Monoclinic Na2Sc2SbAs7 from first principles

This crystal was derived from NaScSb4 (Pm; itself made from CaSb2 by substitution) by replacing 87.5% of the Sb by As in an ordered pattern.

PBEsol: plane-wave DFT (VASP), gave the structure
PET-OMAD-S: machine-learned potential, relaxed for itself

Computing times, on virtual CPUs of a shared server
Method | k-points | One run
PBEsol (VASP) | 8×8×6 | 3.2 min on 8 CPUs
PET-OMAD-S | n/a | under 1 s on 1 CPU
One run is the wall time to compute the 12-atom cell from scratch, at fixed geometry with those k-points, plus any analysis of its bands, orbitals and charges, which differs between methods.

The density of states is a broadened average over interpolated bands, and can be 20% or more from the value at the Fermi level itself. The k-mesh alone changes the proportions of a cell here by 4.7%, so axial ratios and single lattice constants are uncertain by about that much.

Method | Formation energy (eV/atom) | Volume per atom (Å³) | Bulk modulus (GPa) | Density of states within 0.4 eV of E_F (states/eV per atom)
PBEsol | −0.500 | 21.33 | n/a | 0.25
PET-OMAD-S | −0.524 | 21.29 | 43 | n/a

It has no band gap in PBEsol, and the states at the Fermi level are mainly As p and Sc d.

At 0 K, PET-OMAD-S finds no imaginary vibration in a supercell of 48 atoms. Its PBEsol energy of mixing from NaScSb4 and NaScAs4 in the Amm2 structure is +8 meV/atom.

The crystal is monoclinic (Cm). Its primitive cell in extended XYZ format, in Å:
12
Lattice="-4.1142 3.7362 0.0045 -4.1142 -3.7362 0.0045 2.3317 0 8.3228" pbc="T T T"
Na -7.059 -0.088 2.313
Na -2.945 0.088 2.309
Sc -2.963 -1.868 5.88
Sc -2.872 1.868 5.845
As -2.761 0.044 8.155
As 1.353 -0.044 8.15
As -0.933 1.868 7.957
As -0.861 -0.033 5.335
As -4.976 0.033 5.34
As -5.04 1.868 3.626
As -4.952 -1.868 3.652
Sb -0.822 -1.868 8.08